Crystal record: PdCuSi3Ge (R3m)

This crystal was built from CoCuSi4 (R-3m; itself made from NiSi2 by substitution) by replacing Co by Pd, then replacing 25% of the Si by Ge in an ordered pattern.

How was it computed?
The DFT code relaxed the cell in PBE, with the DFT code's soft PAW datasets, plane waves to 420 eV, Gaussian smearing of 0.1 eV. A copy was also relaxed with the machine-learned potential PET-OMat-S and r2SCAN+rVV10.

Computing times, on virtual CPUs of a shared Intel Xeon (Granite Rapids) server
Method | k-points | One run
PBE | 10×10×10 | 82 s on 1 CPU
r2SCAN+rVV10 | 10×10×10 | 2.2 min on 1 CPU
PET-OMat-S | n/a | under 1 s on 1 CPU
One run is the wall time to compute the 6-atom cell from scratch, at fixed geometry with those k-points, plus any analysis of its bands, orbitals and charges, which differs between methods.

A machine-learned potential finds that this structure, once disturbed, distorts and gains at least 11 meV per atom. The density of states is a broadened average over interpolated bands, and can be 20% or more from the value at the Fermi level itself.

What does the calculation predict?
Property | Method and value
Formation energy (eV/atom) | PBE gives −0.002, PET-OMat-S gives −0.003, r2SCAN+rVV10 gives 0.049
Volume per atom (Å³) | PBE gives 16.34, PET-OMat-S gives 16.21, r2SCAN+rVV10 gives 15.76
Density of states within 0.4 eV of E_F (states/eV per atom) | PBE gives 0.32, r2SCAN+rVV10 gives 0.28

It has no band gap in PBE.

What is known of its stability?
At 0 K, PET-OMat-S finds it unstable against strain.

Where are the atoms?
data_PdCuSi3Ge
_symmetry_space_group_name_H-M 'R3m'
_symmetry_Int_Tables_number 160
_cell_length_a 4.168
_cell_length_b 4.168
_cell_length_c 19.544
_cell_angle_alpha 90
_cell_angle_beta 90
_cell_angle_gamma 120
loop_
_atom_site_label
_atom_site_fract_x
_atom_site_fract_y
_atom_site_fract_z
Ge1 0 0 0.624
Si1 0 0 0.8693
Si2 0 0 0.1308
Si3 0 0 0.3753
Pd1 0 0 0.0036
Cu1 0 0 0.497